Relaxed structures: Sn4As3

In Sn4As3, every Sn atom was replaced by Al or Ga. Each began in the structure of Sn4As3, and the atoms and the lattice relaxed within its symmetry.

Al4As3 (R-3m), relaxed in PBEsol (VASP):
{"group": "R-3m", "cell": {"a": 3.74, "c": 32.269}, "sites": [["Al", "6c", 0, 0, 0.2124], ["Al", "6c", 0, 0, 0.3633], ["As", "3b", 0, 0, 0.5], ["As", "6c", 0, 0, 0.0728]]}

Al4As3 (R-3m), relaxed in PBE (CP2K):
{"group": "R-3m", "cell": {"a": 3.78, "c": 32.631}, "sites": [["Al", "6c", 0, 0, 0.2123], ["Al", "6c", 0, 0, 0.3635], ["As", "3b", 0, 0, 0.5], ["As", "6c", 0, 0, 0.0726]]}

Ga4As3 (R-3m), unstable to distortion according to a learned potential, relaxed in PBE (CP2K):
{"group": "R-3m", "cell": {"a": 3.876, "c": 32.494}, "sites": [["As", "3b", 0, 0, 0.5], ["As", "6c", 0, 0, 0.0702], ["Ga", "6c", 0, 0, 0.2133], ["Ga", "6c", 0, 0, 0.3621]]}

Al4As3 (R-3m), held on the lattice of Sn4As3, relaxed in PBEsol (VASP):
{"group": "R-3m", "cell": {"a": 4.085, "c": 35.855}, "sites": [["Al", "6c", 0, 0, 0.2078], ["Al", "6c", 0, 0, 0.3763], ["As", "3b", 0, 0, 0.5], ["As", "6c", 0, 0, 0.0766]]}
